Crystal record: MnZnMo2O8 (P2)

This crystal was modelled from ZnMoO4 (P2/c) by making a 1 + 1 superlattice of Zn and Mn (001) planes.

Structure relaxed by r2SCAN in the program VASP. Also run on that structure: the hybrid HSE06 (VASP). Relaxed separately: PBEsol (Quantum ESPRESSO).

Computing times, on virtual CPUs of a shared Intel Xeon server
Method | k-points | One run
r2SCAN (VASP) | 6×5×5 | not given
r2SCAN (GPAW) | 6×5×5 | 16 min on 8 CPUs
PBEsol (Quantum ESPRESSO) | 6×5×5 | not given
HSE06 (VASP) | 3×3×3 | not given
PBEsol+DMFT (w2dynamics) | 8×8×6 | not given
One run is the wall time to compute the 12-atom cell from scratch, at fixed geometry with those k-points, plus any analysis of its bands, orbitals and charges, which differs between methods. DMFT's k-points and times are for primitive cells, which can have fewer atoms, and one run covers its bands and all the iterations of its loop.

The formation energy's elemental references include antiferromagnetic fcc Mn. The spins were started parallel, and another order may lie lower.

data_MnZnMo2O8
_symmetry_space_group_name_H-M 'P2'
_symmetry_Int_Tables_number 3
_cell_length_a 4.716
_cell_length_b 5.737
_cell_length_c 4.916
_cell_angle_alpha 90
_cell_angle_beta 90.22
_cell_angle_gamma 90
loop_
_atom_site_label
_atom_site_fract_x
_atom_site_fract_y
_atom_site_fract_z
O1 0.2448 0.1232 0.3495
O2 0.7557 0.8775 0.1539
O3 0.7152 0.3958 0.1896
O4 0.2821 0.6075 0.3093
Mn1 0 0.1778 0
Zn1 0 0.8117 0.5
Mo1 0.5 0.6883 0
Mo2 0.5 0.3142 0.5

Band gap (eV): r2SCAN gives 0.80, HSE06 gives 1.88, PBEsol gives 0.27
Formation energy (eV/atom): r2SCAN gives −2.117, PBEsol gives −1.884
Spin moment per atom (μB): r2SCAN gives 0.42, HSE06 gives 0.42, PBEsol gives 0.42
Volume per atom (Å³): r2SCAN gives 11.08, PBEsol gives 10.81
Harmonic-mean electron mass (m_e): r2SCAN gives 1.400

In r2SCAN the valence edge is mainly Mn d and O p; the conduction edge is mainly Mo d. In GPAW, r2SCAN gives a band gap of 0.66 eV. Dynamical mean-field theory (PBEsol+DMFT in w2dynamics; U = 6.8 eV and J = 0.76 eV on Mn d; U = 3.7 eV and J = 0.53 eV on Mo d; a static U of 8 eV on O p) describes the paramagnet at 600 K. Such results depend on U and J, and a gap is typically 0.6 eV off. The paramagnet is an insulator, whose states are 55% Mn and Mo d just below the gap and 28% just above. It has a gap of about 1.9 eV and unscreened d moments of up to 4.7 μB.

At 0 K, the machine-learned potential SevenNet-0 finds no imaginary vibration in a supercell of 48 atoms.